Relaxed structures from a DFT study of Er on C's site in SiC (F-43m)

They can include metastable forms and reference structures, such as a clean host or a free molecule. Learned potentials proposed many of the starting structures, and made any amorphous part.

A periodic cell (C71ErSi72, charge +1), relaxed in r2SCAN:
144
Lattice="-8.7134 -6.535 6.535 -8.7134 -6.535 -6.535 8.7134 -6.535 6.535" pbc="T T T"
Si -5.982 -7.108 -3.894
C -9.796 -9.8 -3.265
C -7.633 -7.624 -3.249
C -5.407 -5.455 -3.202
Si -10.89 -8.711 -2.182
Si -6.518 -8.758 -2.122
Si -4.299 -6.56 -2.111
Si -8.707 -6.529 -2.133
C -9.806 -11.972 -1.081
C -5.438 -11.981 -1.082
C -11.981 -9.799 -1.089
C -7.63 -9.819 -1.073
C -3.265 -9.8 -1.088
C -9.801 -7.626 -1.089
C -5.443 -7.631 -1.054
C -3.246 -5.434 -1.07
Si -8.716 -13.048 0.015
Si -10.892 -10.882 0.001
Si -6.528 -10.901 0.009
Si -2.179 -10.903 -0.014
Si -8.714 -8.717 0.01
Si -4.352 -8.723 0.014
Si -6.533 -6.544 0.032
Si -2.159 -6.52 0.006
Si -4.355 -4.358 0.017
Si -2.192 -2.196 -0.006
Si -0.014 -0.012 -0.002
C -1.151 -9.722 1.037
C -9.804 -14.15 1.09
C -5.439 -14.15 1.092
C -11.982 -11.981 1.093
C -7.623 -11.97 1.093
C -3.256 -11.977 1.093
C -9.806 -9.8 1.092
C -5.44 -9.81 1.091
C -7.624 -7.635 1.096
C -3.297 -7.579 1.078
C 1.087 -7.621 1.091
C -5.459 -5.435 1.093
C -1.073 -5.436 1.087
C -3.277 -3.278 1.089
C 1.097 -3.26 1.092
C -1.131 -1.135 1.083
Er 1.301 -11.773 1.952
Si -8.716 -15.238 2.18
Si -10.879 -13.065 2.183
Si -6.533 -13.057 2.172
Si -2.178 -13.088 2.159
Si -13.048 -10.891 2.178
Si -8.71 -10.884 2.18
Si -4.359 -10.897 2.179
Si -10.892 -8.711 2.18
Si -6.53 -8.723 2.181
Si 2.176 -8.688 2.177
Si -2.25 -8.624 2.18
Si -8.708 -6.545 2.187
Si -4.373 -6.51 2.182
Si 0.004 -6.516 2.18
Si -2.168 -4.351 2.169
Si 2.178 -4.362 2.177
Si -0.015 -2.181 2.159
Si -0.57 -10.339 2.634
C -7.626 -14.132 3.247
C -3.251 -5.435 3.248
C -5.442 -16.325 3.26
C -11.947 -14.169 3.276
C -3.263 -14.157 3.269
C -9.803 -11.97 3.265
C -5.441 -11.982 3.269
C -1.089 -11.989 3.287
C -11.986 -9.801 3.272
C -7.621 -9.808 3.265
C -3.285 -9.791 3.27
C 1.079 -9.762 3.333
C -9.802 -7.63 3.269
C -5.444 -7.625 3.257
C -1.093 -7.589 3.275
C 3.263 -7.625 3.271
C 1.093 -5.441 3.273
C 3.279 -3.288 3.271
Si -6.535 -15.214 4.321
Si -8.711 -13.057 4.348
Si -6.533 -6.546 4.345
Si -4.329 -4.345 4.322
Si -10.868 -15.259 4.366
Si -4.359 -13.077 4.354
Si -10.883 -10.886 4.359
Si -6.531 -10.892 4.352
Si -2.222 -10.874 4.413
Si -8.707 -8.716 4.355
Si -4.371 -8.702 4.363
Si -0.021 -8.653 4.423
Si 4.359 -8.706 4.357
Si -2.185 -6.508 4.361
Si 2.182 -6.523 4.364
Si -0.004 -4.359 4.358
Si 4.371 -4.373 4.365
Si 2.185 -10.883 4.455
C -7.645 -16.278 5.371
C -5.45 -14.159 5.445
C -9.798 -14.145 5.443
C -7.62 -11.977 5.444
C -9.799 -9.803 5.443
C -5.442 -9.806 5.447
C -7.613 -7.64 5.426
C -3.259 -7.622 5.441
C 5.444 -7.626 5.443
C -5.385 -5.463 5.37
C -3.281 -11.993 5.459
C 1.089 -11.981 5.483
C -1.091 -9.797 5.479
C 3.277 -9.786 5.462
C 1.095 -7.593 5.472
Si -6.481 -17.374 6.318
Si -4.366 -15.254 6.531
Si -8.702 -15.224 6.513
Si -6.534 -13.065 6.529
Si -2.179 -13.078 6.543
Si -8.708 -10.885 6.529
Si -4.366 -10.9 6.538
Si -6.543 -8.718 6.521
Si -2.179 -8.703 6.547
Si -4.335 -6.522 6.514
Si 4.365 -6.536 6.536
Si -0.004 -10.886 6.567
Si 2.179 -8.697 6.554
C -5.467 -16.356 7.63
C -3.272 -14.164 7.624
C -5.451 -11.983 7.625
C -1.081 -11.998 7.629
C -3.233 -9.844 7.613
C 1.089 -9.791 7.631
C -5.367 -7.685 7.575
Si -4.359 -13.069 8.711
Si -2.161 -10.917 8.719
Si 2.174 -10.882 8.721
Si -4.269 -8.79 8.716
Si 4.363 -8.711 8.709
C -3.269 -11.99 9.799
C 1.09 -11.981 9.804
C -1.09 -9.805 9.793
Si -2.176 -13.074 10.891
Si -0.011 -10.893 10.881
C -1.105 -11.975 11.96

A periodic cell (C71ErSi72, charge +3), relaxed in r2SCAN:
144
Lattice="-8.7134 -6.535 6.535 -8.7134 -6.535 -6.535 8.7134 -6.535 6.535" pbc="T T T"
C -9.851 -7.65 -5.414
Si -6.079 -7.11 -3.787
C -5.386 -5.465 -3.255
C -7.67 -7.705 -3.186
Si -10.872 -8.701 -2.189
Si -6.54 -8.809 -2.082
Si -4.276 -6.559 -2.119
C -14.099 -11.96 -1.1
C -11.939 -9.794 -1.097
C -3.283 -9.794 -1.096
C -9.8 -7.623 -1.081
C -5.442 -7.633 -1.07
C -3.241 -5.435 -1.067
C -7.642 -9.845 -1.047
Si -10.851 -10.882 -0.008
Si -6.532 -10.911 0.02
Si -2.225 -10.877 -0.013
Si -8.713 -8.712 0.015
Si -4.355 -8.721 0.017
Si -0.012 -8.686 -0.001
Si -6.534 -6.538 0.012
Si -2.164 -6.531 0.015
Si -4.362 -4.361 0.003
Si -2.206 -2.197 -0.004
C -14.097 -14.172 1.104
Er -15.323 -11.984 1.091
C -11.934 -11.98 1.089
C -7.626 -11.98 1.089
C -3.276 -11.98 1.089
C -9.796 -9.796 1.1
C -5.45 -9.802 1.098
C -1.137 -9.775 1.058
C -7.619 -7.624 1.095
C -3.277 -7.613 1.091
C 1.096 -7.63 1.08
C -5.449 -5.445 1.089
C -1.071 -5.445 1.09
C -3.276 -3.278 1.088
C 1.096 -3.261 1.098
Si -10.851 -13.078 2.187
Si -2.225 -13.083 2.192
Si -6.532 -13.05 2.159
Si -12.962 -10.883 2.188
Si -8.704 -10.881 2.188
Si -4.363 -10.888 2.181
Si -0.206 -10.88 2.189
Si -10.871 -8.7 2.183
Si -6.534 -8.707 2.188
Si -2.206 -8.694 2.183
Si 2.179 -8.707 2.156
Si -8.703 -6.533 2.179
Si -4.362 -6.529 2.177
Si 0.01 -6.535 2.178
Si -2.164 -4.359 2.164
Si 2.178 -4.368 2.181
Si -0.011 -2.204 2.18
C -7.642 -14.115 3.226
C 1.099 -9.886 3.184
C -3.241 -5.455 3.246
C -11.939 -14.166 3.276
C -3.283 -14.166 3.275
C -9.796 -11.968 3.273
C -5.449 -11.972 3.267
C -1.136 -12.012 3.293
C -11.962 -9.787 3.283
C -7.62 -9.778 3.292
C -3.273 -9.8 3.27
C -9.792 -7.61 3.28
C -5.45 -7.61 3.285
C -1.079 -7.637 3.254
C 3.265 -7.639 3.256
C 1.094 -5.451 3.268
C -1.088 -3.275 3.267
C 3.272 -3.283 3.273
Si -6.539 -15.152 4.26
Si -4.354 -13.053 4.349
Si -0.006 -8.734 4.335
Si -2.157 -6.539 4.345
Si -4.276 -4.331 4.299
Si -10.871 -15.259 4.369
Si -8.714 -13.054 4.358
Si -0.011 -13.071 4.382
Si -10.87 -10.886 4.369
Si -6.534 -10.884 4.362
Si -2.205 -10.887 4.375
Si 2.179 -10.916 4.362
Si -8.72 -8.691 4.378
Si -4.364 -8.713 4.356
Si 4.35 -8.713 4.358
Si -6.534 -6.509 4.352
Si 2.18 -6.542 4.351
Si 0 -4.372 4.356
Si 4.36 -4.372 4.364
C -9.85 -18.483 5.42
C -7.67 -16.255 5.365
C -9.801 -14.15 5.447
C -5.441 -14.141 5.441
C -7.62 -11.975 5.446
C 1.096 -11.99 5.44
C -1.079 -9.815 5.433
C 3.264 -9.815 5.429
C -3.249 -7.638 5.43
C 1.093 -7.647 5.422
C 5.441 -7.626 5.443
C -1.082 -5.457 5.441
C 3.265 -5.453 5.446
C -3.275 -11.979 5.454
C -9.792 -9.789 5.46
C -5.449 -9.787 5.458
C -7.614 -7.539 5.53
Si -6.08 -16.85 5.965
Si -4.275 -15.19 6.513
Si -6.535 -13.057 6.532
Si -2.163 -13.053 6.537
Si -8.704 -10.891 6.536
Si -4.362 -10.895 6.539
Si 0.01 -10.892 6.535
Si -2.157 -8.725 6.53
Si 2.179 -8.718 6.526
Si -4.248 -6.543 6.527
Si 0.009 -6.545 6.526
Si 4.351 -6.537 6.532
Si 8.507 -6.546 6.525
Si -6.534 -8.719 6.558
C -5.384 -16.325 7.609
C -3.241 -14.133 7.635
C -5.449 -11.98 7.624
C -1.069 -11.98 7.624
C -3.241 -9.827 7.614
C 1.094 -9.801 7.619
C -1.083 -7.629 7.613
C 3.264 -7.623 7.615
Si -4.362 -13.065 8.71
Si -2.163 -10.907 8.712
Si 2.179 -10.886 8.702
Si -4.275 -8.77 8.736
Si 0.001 -8.713 8.698
Si 4.358 -8.705 8.697
C -3.274 -11.981 9.794
C 1.096 -11.97 9.809
C -1.087 -9.802 9.794
C 3.272 -9.793 9.783
Si -2.205 -13.073 10.873
Si -0.011 -10.889 10.866

A periodic cell (C71ErSi72, atomic moments summing to 0.5 μB), relaxed in r2SCAN:
144
Lattice="-8.7134 -6.535 6.535 -8.7134 -6.535 -6.535 8.7134 -6.535 6.535" pbc="T T T"
Si -8.725 -6.545 -6.518
Si -5.979 -7.116 -3.873
C -9.801 -9.803 -3.265
C -7.649 -7.631 -3.248
C -5.409 -5.44 -3.205
Si -8.718 -10.892 -2.176
Si -10.892 -8.711 -2.183
Si -6.512 -8.75 -2.137
Si -4.314 -6.574 -2.127
Si -8.712 -6.533 -2.142
C -9.809 -11.971 -1.08
C -5.441 -11.984 -1.081
C -11.983 -9.799 -1.091
C -7.629 -9.817 -1.076
C -3.266 -9.803 -1.089
C -9.805 -7.628 -1.087
C -3.253 -5.442 -1.074
C -5.445 -7.635 -1.043
Si -8.719 -13.051 0.011
Si -10.895 -10.883 0.001
Si -6.532 -10.9 0.006
Si -2.176 -10.902 -0.013
Si -8.715 -8.718 0.006
Si -4.352 -8.724 0.018
Si -6.535 -6.547 0.03
Si -2.166 -6.525 0.006
Si -4.357 -4.364 0.014
Si -2.196 -2.198 -0.006
C -1.138 -9.736 1.033
C -5.442 -14.151 1.091
C -9.807 -14.148 1.089
C -11.985 -11.981 1.092
C -7.626 -11.971 1.091
C -3.258 -11.978 1.094
C -9.809 -9.8 1.091
C -5.444 -9.813 1.09
C -7.629 -7.636 1.097
C -3.291 -7.589 1.084
C 1.084 -7.621 1.092
C -5.461 -5.438 1.094
C -1.076 -5.437 1.084
C -3.281 -3.281 1.086
C 1.093 -3.26 1.093
C -1.142 -1.143 1.081
Er 1.325 -11.74 1.93
Si -8.72 -15.239 2.178
Si -10.881 -13.068 2.184
Si -6.536 -13.057 2.17
Si -2.177 -13.09 2.161
Si -13.052 -10.889 2.179
Si -8.713 -10.885 2.179
Si -4.363 -10.896 2.181
Si -10.894 -8.711 2.179
Si -6.533 -8.724 2.179
Si 2.175 -8.689 2.179
Si -2.235 -8.643 2.194
Si -8.713 -6.545 2.186
Si -4.371 -6.516 2.18
Si -0.002 -6.515 2.182
Si -2.17 -4.352 2.167
Si 2.177 -4.365 2.18
Si -0.02 -2.179 2.161
Si -0.584 -10.331 2.665
C -7.63 -14.131 3.243
C -3.255 -5.434 3.244
C -5.445 -16.324 3.257
C -11.935 -14.171 3.277
C -3.268 -14.158 3.269
C -9.805 -11.969 3.265
C -5.446 -11.984 3.268
C -1.096 -12.004 3.287
C -11.986 -9.8 3.271
C -7.624 -9.809 3.264
C -3.305 -9.792 3.272
C 1.09 -9.76 3.331
C -9.804 -7.631 3.268
C -5.449 -7.624 3.256
C -1.099 -7.574 3.276
C 3.263 -7.623 3.271
C 1.089 -5.443 3.273
C 3.276 -3.306 3.273
Si -6.537 -15.211 4.316
Si -8.715 -13.058 4.349
Si -6.538 -6.547 4.346
Si -4.33 -4.345 4.317
Si -10.868 -15.259 4.365
Si -4.359 -13.073 4.355
Si -10.889 -10.89 4.36
Si -6.533 -10.892 4.353
Si -2.216 -10.866 4.399
Si -8.711 -8.716 4.355
Si -4.378 -8.704 4.362
Si -0.039 -8.665 4.409
Si 4.357 -8.707 4.357
Si -2.187 -6.506 4.36
Si 2.177 -6.526 4.364
Si 4.368 -4.377 4.363
Si 2.184 -10.88 4.451
C -7.645 -16.271 5.361
C -5.453 -14.158 5.443
C -9.798 -14.146 5.444
C -7.623 -11.977 5.443
C -9.803 -9.805 5.441
C -5.449 -9.806 5.449
C -7.621 -7.64 5.426
C -3.263 -7.622 5.439
C 5.442 -7.627 5.443
C -5.382 -5.461 5.361
C -3.283 -11.988 5.458
C 1.086 -11.982 5.48
C -1.098 -9.797 5.492
C 3.276 -9.786 5.464
C 1.088 -7.599 5.467
Si -6.478 -17.367 6.302
Si -4.37 -15.255 6.53
Si -8.705 -15.229 6.513
Si -6.537 -13.066 6.529
Si -2.184 -13.075 6.539
Si -8.71 -10.884 6.529
Si -4.368 -10.896 6.54
Si -6.545 -8.713 6.522
Si 2.175 -8.697 6.55
Si -4.343 -6.524 6.511
Si 4.364 -6.536 6.537
Si -0.009 -10.886 6.565
Si -2.186 -8.705 6.551
C -5.466 -16.352 7.627
C -3.276 -14.165 7.623
C -5.455 -11.985 7.623
C -1.086 -11.998 7.629
C -3.246 -9.836 7.621
C 1.087 -9.793 7.631
C -5.381 -7.672 7.567
Si -4.36 -13.069 8.71
Si -2.169 -10.913 8.716
Si 2.173 -10.884 8.719
Si -4.293 -8.773 8.729
Si 4.36 -8.711 8.707
C -3.269 -11.993 9.798
C 1.087 -11.982 9.803
C -1.091 -9.808 9.792
Si -2.176 -13.074 10.892
Si -0.014 -10.895 10.881
C -1.106 -11.979 11.961

A periodic cell (C71ErSi72, charge +4, atomic moments summing to 0.6 μB), relaxed in r2SCAN:
144
Lattice="-8.7134 -6.535 6.535 -8.7134 -6.535 -6.535 8.7134 -6.535 6.535" pbc="T T T"
C -9.85 -7.65 -5.414
Si -6.052 -7.137 -3.758
C -5.395 -5.47 -3.264
C -7.661 -7.69 -3.202
Si -10.868 -8.699 -2.192
Si -6.542 -8.818 -2.073
Si -4.258 -6.553 -2.107
C -14.107 -11.956 -1.092
C -11.942 -9.796 -1.095
C -3.281 -9.794 -1.097
C -9.798 -7.623 -1.082
C -5.442 -7.628 -1.083
C -3.236 -5.428 -1.064
C -7.646 -9.845 -1.047
Si -10.844 -10.884 -0.007
Si -6.53 -10.912 0.02
Si -2.225 -10.879 -0.012
Si -8.713 -8.71 0.018
Si -4.351 -8.723 0.014
Si -0.011 -8.686 0.004
Si -6.537 -6.535 0.012
Si -2.161 -6.533 0.017
Si -4.362 -4.358 0.005
Si -2.207 -2.197 -0.004
C -14.107 -14.163 1.111
Er -15.326 -11.982 1.088
C -11.93 -11.98 1.089
C -7.625 -11.98 1.089
C -3.277 -11.981 1.089
C -9.793 -9.796 1.101
C -5.45 -9.8 1.096
C -1.137 -9.776 1.057
C -7.617 -7.624 1.094
C -3.277 -7.613 1.088
C 1.096 -7.629 1.081
C -5.447 -5.446 1.089
C -1.07 -5.446 1.089
C -3.276 -3.278 1.091
C 1.096 -3.262 1.097
Si -10.844 -13.077 2.186
Si -2.225 -13.082 2.191
Si -6.53 -13.049 2.158
Si -12.952 -10.884 2.186
Si -8.701 -10.881 2.189
Si -4.362 -10.889 2.181
Si -0.208 -10.877 2.192
Si -10.864 -8.702 2.187
Si -6.533 -8.707 2.188
Si -2.207 -8.694 2.182
Si 2.178 -8.704 2.156
Si -8.702 -6.535 2.178
Si -4.362 -6.533 2.174
Si 0.01 -6.534 2.179
Si -2.16 -4.358 2.161
Si 2.176 -4.368 2.177
Si -0.011 -2.205 2.174
C -7.646 -14.116 3.226
C 1.106 -9.891 3.18
C -3.236 -5.463 3.243
C -11.942 -14.165 3.275
C -3.281 -14.167 3.276
C -9.793 -11.969 3.274
C -5.449 -11.974 3.27
C -1.136 -12.013 3.293
C -11.96 -9.788 3.282
C -7.618 -9.777 3.293
C -3.273 -9.8 3.27
C -9.79 -7.609 3.282
C -5.448 -7.61 3.285
C -1.077 -7.639 3.253
C 3.266 -7.641 3.254
C 1.096 -5.449 3.267
C -1.085 -3.274 3.267
C 3.272 -3.271 3.269
Si -6.542 -15.143 4.252
Si -4.351 -13.056 4.347
Si -0.004 -8.734 4.335
Si -6.534 -6.51 4.347
Si -2.151 -6.543 4.346
Si -4.257 -4.338 4.286
Si -10.868 -15.262 4.371
Si -8.714 -13.052 4.36
Si -0.01 -13.066 4.383
Si -10.864 -10.883 4.368
Si -6.533 -10.883 4.363
Si -2.206 -10.888 4.375
Si 2.178 -10.916 4.366
Si -8.717 -8.691 4.378
Si -4.363 -8.713 4.356
Si 4.35 -8.712 4.358
Si 2.18 -6.543 4.35
Si 0 -4.373 4.353
Si 4.363 -4.37 4.366
C -9.85 -18.483 5.42
C -7.661 -16.271 5.381
C -9.799 -14.152 5.447
C -5.442 -14.155 5.444
C -7.617 -11.977 5.447
C 1.096 -11.99 5.441
C -1.077 -9.817 5.431
C 3.266 -9.816 5.429
C -3.247 -7.638 5.431
C 1.095 -7.648 5.421
C 5.441 -7.626 5.443
C -1.079 -5.457 5.44
C 3.265 -5.452 5.443
C -3.275 -11.982 5.455
C -9.79 -9.787 5.46
C -5.447 -9.785 5.459
C -7.607 -7.535 5.534
Si -6.052 -16.825 5.936
Si -4.257 -15.178 6.519
Si -6.537 -13.058 6.537
Si -2.16 -13.052 6.536
Si -8.703 -10.892 6.535
Si -4.362 -10.897 6.535
Si 0.011 -10.891 6.536
Si -2.151 -8.725 6.526
Si 2.18 -8.719 6.526
Si -4.238 -6.542 6.528
Si 0.013 -6.546 6.525
Si 4.351 -6.538 6.532
Si 8.505 -6.549 6.522
Si -6.535 -8.723 6.558
C -5.395 -16.334 7.603
C -3.236 -14.133 7.642
C -5.447 -11.98 7.624
C -1.069 -11.981 7.624
C -3.236 -9.828 7.607
C 1.097 -9.802 7.62
C -1.08 -7.63 7.613
C 3.264 -7.626 7.617
Si -4.362 -13.064 8.713
Si -2.159 -10.909 8.713
Si 2.177 -10.891 8.702
Si -4.257 -8.783 8.73
Si 0.001 -8.716 8.696
Si 4.362 -8.703 8.699
C -3.275 -11.979 9.793
C 1.096 -11.971 9.808
C -1.085 -9.803 9.795
C 3.271 -9.798 9.797
Si -2.206 -13.073 10.873
Si -0.01 -10.895 10.865

A periodic cell (C71ErSi72, charge +2, atomic moments summing to 0.7 μB), relaxed in r2SCAN:
144
Lattice="-8.7134 -6.535 6.535 -8.7134 -6.535 -6.535 8.7134 -6.535 6.535" pbc="T T T"
Si -6.09 -7.106 -3.794
C -7.674 -7.706 -3.182
C -5.396 -5.46 -3.247
Si -10.874 -8.7 -2.19
Si -6.542 -8.805 -2.083
Si -4.288 -6.558 -2.12
C -11.949 -9.793 -1.098
C -3.273 -9.798 -1.093
C -9.802 -7.623 -1.079
C -5.443 -7.636 -1.064
C -3.247 -5.436 -1.068
C -7.643 -9.845 -1.046
Si -10.863 -10.883 -0.008
Si -6.53 -10.911 0.019
Si -2.197 -10.883 -0.01
Si -8.717 -8.713 0.014
Si -4.349 -8.723 0.017
Si -0.016 -8.687 0.004
Si -6.536 -6.538 0.012
Si -2.167 -6.53 0.014
Si -4.361 -4.357 0.004
Si -2.193 -2.19 -0.005
C -11.949 -11.979 1.088
C -7.627 -11.98 1.087
C -3.265 -11.979 1.088
Er -15.385 -11.941 1.126
C -9.803 -9.799 1.096
C -5.445 -9.806 1.095
C -1.133 -9.765 1.069
C -7.621 -7.626 1.093
C -3.276 -7.61 1.092
C 1.094 -7.625 1.082
C -5.451 -5.443 1.088
C -1.074 -5.444 1.09
C -3.273 -3.276 1.085
C 1.094 -3.262 1.094
C -1.124 -1.116 1.106
Si -10.863 -13.075 2.184
Si -2.197 -13.077 2.183
Si -6.53 -13.048 2.156
Si -12.98 -10.881 2.187
Si -8.708 -10.888 2.179
Si -4.353 -10.889 2.178
Si -0.153 -10.86 2.208
Si -10.878 -8.701 2.18
Si -6.534 -8.715 2.182
Si -2.199 -8.693 2.182
Si 2.172 -8.697 2.174
Si -8.708 -6.535 2.178
Si -4.364 -6.53 2.174
Si 0.005 -6.532 2.181
Si -2.168 -4.357 2.165
Si 2.176 -4.365 2.18
Si -0.015 -2.198 2.173
C -7.643 -14.112 3.223
C 1.095 -9.823 3.247
C -3.249 -5.452 3.247
C -11.949 -14.165 3.274
C -3.273 -14.161 3.269
C -9.803 -11.97 3.267
C -5.444 -11.973 3.262
C -1.133 -11.998 3.301
C -11.969 -9.787 3.28
C -7.623 -9.801 3.267
C -3.271 -9.797 3.27
C -9.797 -7.618 3.269
C -5.447 -7.615 3.273
C -1.083 -7.627 3.262
C 3.268 -7.628 3.26
C 1.092 -5.448 3.27
C -1.088 -3.275 3.267
C 3.27 -3.285 3.276
Si -6.542 -15.15 4.262
Si -4.348 -13.05 4.345
Si -6.546 -6.532 4.344
Si -2.166 -6.536 4.348
Si -4.291 -4.33 4.3
Si -10.874 -15.258 4.366
Si -8.718 -13.052 4.354
Si -0.016 -13.064 4.379
Si -10.877 -10.887 4.366
Si -6.534 -10.888 4.353
Si -2.199 -10.886 4.373
Si 2.172 -10.896 4.37
Si -8.714 -8.713 4.353
Si -4.364 -8.714 4.353
Si 0 -8.714 4.353
Si 4.352 -8.708 4.36
Si 2.18 -6.535 4.357
Si -0.004 -4.37 4.357
Si 4.366 -4.371 4.365
C -7.675 -16.249 5.361
C -9.803 -14.147 5.445
C -5.442 -14.134 5.436
C -7.623 -11.975 5.442
C 1.094 -11.986 5.443
C -9.796 -9.797 5.449
C -1.084 -9.805 5.44
C 3.268 -9.808 5.437
C -7.623 -7.616 5.449
C -3.261 -7.632 5.434
C 1.092 -7.627 5.439
C 5.445 -7.624 5.442
C -1.089 -5.453 5.443
C -5.409 -5.433 5.434
C 3.27 -5.45 5.448
C -3.274 -11.976 5.455
C -5.447 -9.795 5.451
Si -6.091 -16.856 5.967
Si -4.288 -15.188 6.513
Si -6.537 -13.055 6.531
Si -2.166 -13.052 6.536
Si -8.708 -10.89 6.532
Si -4.364 -10.896 6.536
Si 0.006 -10.886 6.535
Si -6.546 -8.722 6.532
Si -2.166 -8.719 6.531
Si 2.18 -8.709 6.529
Si 8.596 -6.559 6.507
Si -4.28 -6.538 6.528
Si 0.006 -6.537 6.53
Si 4.361 -6.534 6.532
C -5.393 -16.313 7.613
C -3.246 -14.132 7.631
C -5.451 -11.978 7.624
C -1.072 -11.977 7.623
C -3.249 -9.823 7.614
C 1.093 -9.796 7.618
C -5.406 -7.635 7.629
C -1.089 -7.624 7.614
C 3.269 -7.618 7.616
Si -4.361 -13.061 8.711
Si -2.166 -10.904 8.711
Si 2.176 -10.885 8.701
Si -4.29 -8.766 8.732
Si -0.003 -8.709 8.697
Si 4.364 -8.7 8.695
C -3.271 -11.98 9.794
C 1.094 -11.971 9.804
C -1.088 -9.799 9.791
C 3.27 -9.787 9.778
Si -2.192 -13.071 10.877
Si -0.015 -10.893 10.869
C -1.124 -11.961 11.951

A periodic cell (C35ErSi36, charge +4, atomic moments summing to 0.7 μB), relaxed in r2SCAN:
72
Lattice="0 -4.3567 8.7134 8.7134 0 4.3567 -4.3567 8.7134 0" pbc="T T T"
C -1.158 3.322 1.039
Er 1.635 1.493 1.502
Si -2.275 4.427 2.179
Si 0.034 6.51 2.187
Si -0.523 2.615 2.566
Si 2.614 -0.562 2.685
C 1.085 3.253 3.224
C 1.004 -1.109 3.316
C -1.14 1.086 3.288
C 3.255 1.105 3.265
C 3.243 5.447 3.257
C -1.121 5.453 3.265
C 1.094 7.63 3.264
Si 6.488 2.19 4.341
Si 4.325 4.368 4.347
Si 2.155 6.526 4.343
Si -0.038 0.022 4.389
Si 4.387 -0.007 4.388
Si 2.161 2.203 4.401
Si -0.05 4.384 4.391
Si -2.22 6.497 4.426
C 1.047 1.135 5.43
C 5.427 1.114 5.449
C 3.247 3.287 5.436
C 1.08 5.437 5.429
C 5.393 5.482 5.433
C 3.238 -1.077 5.462
C -1.124 3.286 5.465
C -3.307 5.441 5.474
C 3.219 7.624 5.456
Si -0.046 -2.165 6.518
Si 6.506 0.02 6.521
Si 2.152 0.095 6.487
Si 4.338 2.208 6.526
Si -2.227 4.359 6.544
Si 2.163 4.361 6.542
Si 4.306 6.54 6.534
Si 0.044 6.554 6.5
Si -0.037 2.208 6.552
C 5.447 -1.071 7.615
C 1.013 -1.029 7.578
C -1.125 1.114 7.622
C 3.246 1.127 7.615
C -3.295 3.262 7.615
C 1.065 3.282 7.619
C 5.405 3.292 7.625
C -1.098 5.421 7.617
C 3.24 5.456 7.621
Si 2.598 -1.687 8.131
Si 6.53 -2.16 8.704
Si -0.036 0.054 8.699
Si 4.383 0.06 8.674
Si -2.22 2.184 8.708
Si 2.159 2.211 8.702
Si 0.014 4.367 8.714
Si 4.313 4.374 8.718
Si 6.455 2.225 8.769
C 5.438 -3.255 9.788
C 3.25 -1.087 9.775
C 7.591 -1.069 9.803
C 1.075 1.098 9.782
C 5.413 1.098 9.816
C -1.098 3.271 9.775
C 3.241 3.276 9.799
Si 4.415 -2.166 10.879
Si 6.515 0.014 10.896
Si 2.162 0.065 10.867
Si 4.313 2.184 10.876
Si 2.157 4.362 10.87
C 7.578 -3.235 11.966
C 5.415 -1.067 11.978
Si 4.197 4.254 12.947

A periodic cell (C35ErSi36, charge +4, net moment 1 μB), relaxed in HSE06:
72
Lattice="0 -4.3567 8.7134 8.7134 0 4.3567 -4.3567 8.7134 0" pbc="T T T"
C -1.164 3.307 1.055
Si -0.239 2.195 2.18
Si -2.24 4.372 2.177
Si 0.066 6.458 2.189
Si 2.638 -0.604 2.801
C 1.075 3.193 3.162
C 1.024 -1.159 3.344
C -1.165 1.074 3.3
C 3.285 1.071 3.268
C -1.116 5.432 3.268
C 3.241 5.431 3.256
C 1.089 7.609 3.274
Si 8.467 -0.015 4.347
Si 2.153 2.188 4.333
Si 6.479 2.209 4.345
Si -0.03 4.309 4.328
Si 2.16 6.497 4.348
Si -0.05 0.009 4.369
Si 4.434 0 4.413
Si 4.322 4.363 4.356
Si -2.227 6.415 4.46
C 3.24 -1.096 5.444
C 1.033 1.142 5.391
C 3.243 3.254 5.421
C 1.09 5.39 5.398
C 5.445 1.11 5.469
C -1.124 3.281 5.456
C -3.329 5.401 5.5
C 5.402 5.456 5.451
C 3.192 7.595 5.485
Si 2.13 0.118 6.429
Si -0.055 -2.175 6.522
Si -0.043 2.197 6.535
Si 4.338 2.197 6.528
Si 2.174 4.336 6.524
Si 0.073 6.512 6.468
Si 4.315 6.511 6.54
Si 6.493 -0.004 6.558
Si -2.216 4.351 6.554
C 1.024 -1.018 7.544
C 5.42 -1.097 7.627
C -1.124 1.119 7.632
C 3.247 1.088 7.61
C 1.079 3.25 7.611
C 5.413 3.274 7.627
C 3.236 5.433 7.625
C -1.078 5.455 7.617
C -3.297 3.346 7.73
Si 2.644 -1.573 8.078
Si 6.532 -2.175 8.705
Si -0.041 0.025 8.705
Si 4.418 0.08 8.714
Si -2.218 2.171 8.749
Si 2.17 2.178 8.71
Si 6.49 2.208 8.735
Si 0.076 4.34 8.706
Si 4.313 4.34 8.714
Er 2.072 -3.275 9.809
C 5.446 -3.269 9.793
C 3.28 -1.092 9.758
C 7.584 -1.076 9.806
C 1.091 1.062 9.774
C 5.428 1.136 9.847
C -1.073 3.257 9.84
C 3.242 3.261 9.814
Si 4.434 -2.166 10.886
Si 2.166 -0.005 10.858
Si 6.515 0.023 10.903
Si 4.318 2.201 10.922
Si 2.155 4.348 10.879
C 7.544 -3.232 11.963
C 5.411 -1.062 11.978
